Crystal record: Fe3NiB2 (Fmm2)

The starting structure is that of Fe2B (I4/mcm), with 1/4 of the Fe replaced by Ni in one ordered arrangement.

How was it computed?
We optimised the atoms and lattice with plane-wave PBEsol in Quantum ESPRESSO, keeping the symmetry. For comparison we relaxed it with the machine-learned potential PET-OMat-S.

Computing times, on virtual CPUs of a shared server
Method | k-points | One run
PBEsol (Quantum ESPRESSO) | 11×11×11 | 3.2 min on 8 CPUs
PET-OMat-S | n/a | under 1 s on 1 CPU
One run is the wall time to compute the 6-atom cell from scratch, at fixed geometry with those k-points, plus any analysis of its bands, orbitals and charges, which differs between methods.

The density of states is a broadened average over interpolated bands, and can be 20% or more from the value at the Fermi level itself. Bulk Fe3NiB2 was computed with parallel spins. At its relaxed geometry under PBEsol, one antiparallel start ends about 60 meV per magnetic atom higher, and no other order was tried.

Where are the atoms?
The crystal is orthorhombic (Fmm2). Its primitive cell in extended XYZ format, in Å:
6
Lattice="0 3.5239 3.543 2.0839 0 3.543 2.0839 3.5239 0" pbc="T T T"
B 1.042 1.762 1.771
B 3.126 5.286 5.314
Fe 2.084 1.156 3.542
Fe 2.084 3.524 4.723
Fe 2.084 5.891 3.542
Ni 2.084 3.524 2.367

What does the calculation predict?
Formation energy (eV/atom): PBEsol gives −0.336, PET-OMat-S gives −0.273
Spin moment per atom (μB): PBEsol gives 1.01
Volume per atom (Å³): PBEsol gives 8.67, PET-OMat-S gives 9.00
Bulk modulus (GPa): PET-OMat-S gives 221
Density of states at E_F (states/eV per atom): PBEsol gives 0.67

It has no band gap in PBEsol, and the states at the Fermi level are mainly Fe d. In GPAW, PBEsol gives a density of states at E_F of 0.74 states/eV per atom.

What is known of its stability?
At 0 K, PET-OMat-S finds no imaginary vibration in a supercell of 48 atoms.